Na2Al2Se3S (P1)

This crystal was derived from NaAlSe2 (C2/c) by replacing 25% of the Se by S in an ordered pattern.

Method
We optimised the atoms and lattice with plane-wave HSE06 in our DFT code. For comparison we relaxed it with r2SCAN (our DFT code) and the machine-learned potential PET-OMat-S.

Computing times, on virtual CPUs of a shared AMD EPYC server
Method | k-points | One run
HSE06 (our DFT code) | 4×4×5 | 1.7 min on 2 CPUs
r2SCAN (our DFT code) | 4×4×5 | 75 s on 1 CPU
MVS (VASP) | 4×4×5 | not given
MS2 (GPAW) | 4×4×5 | not given
MN12-SX (VASP) | 3×3×3 | not given
HSE06+BSE (VASP) | 5×5×5 | not given
PET-OMat-S | n/a | under 1 s on 1 CPU
One run is the wall time to compute the 8-atom cell from scratch, at fixed geometry with those k-points, plus any analysis of its bands, orbitals and charges, which differs between methods. The time of a method with +BSE in its name includes its semilocal bands and screening, but not the run whose gap it borrows.

The formation energy's elemental references include the S8 molecule.

Structure
data_Na2Al2Se3S
_symmetry_space_group_name_H-M 'P1'
_symmetry_Int_Tables_number 1
_cell_length_a 6.132
_cell_length_b 6.347
_cell_length_c 6.512
_cell_angle_alpha 94.03
_cell_angle_beta 113.82
_cell_angle_gamma 114.25
loop_
_atom_site_label
_atom_site_fract_x
_atom_site_fract_y
_atom_site_fract_z
Na1 0.2422 0.8984 0.1471
Na2 0.7323 0.1119 0.8754
Al1 0.2513 0.4921 0.5036
Al2 0.7628 0.515 0.4904
S1 0.1707 0.8042 0.5509
Se1 0.8288 0.1711 0.4389
Se2 0.3325 0.4381 0.1787
Se3 0.6793 0.5691 0.8149

Properties
Property | Method and value
Band gap (eV) | HSE06 gives 3.79, r2SCAN gives 3.48
Formation energy (eV/atom) | HSE06 gives −1.213, r2SCAN gives −1.265, PET-OMat-S gives −1.081
Volume per atom (Å³) | HSE06 gives 25.35, r2SCAN gives 24.56, PET-OMat-S gives 25.89
Bulk modulus (GPa) | PET-OMat-S gives 15
Harmonic-mean electron mass (m_e) | r2SCAN gives 0.251

Local-orbital PBEsol in the program CP2K has no result, as its relaxation didn't settle in 14 steps. Excitons were added by the Bethe-Salpeter equation (HSE06+BSE, in VASP), on r2SCAN bands moved rigidly to the gap of HSE06. The equation's k-mesh and limited bands can put its refractive index 5% off, or 10% near the absorption edge. HSE06's gap is often 1 to 3 eV too narrow in a wide-gap crystal, and about 1 eV in a thin film, which puts the excitons too low by as much, and an index up to 15% too high. In HSE06+BSE, the mean refractive index at 589 nm is 2.37.

Stability
At 0 K, HSE06 finds no imaginary vibration at the zone centre, though PET-OMat-S finds a vibration that is very soft or unstable.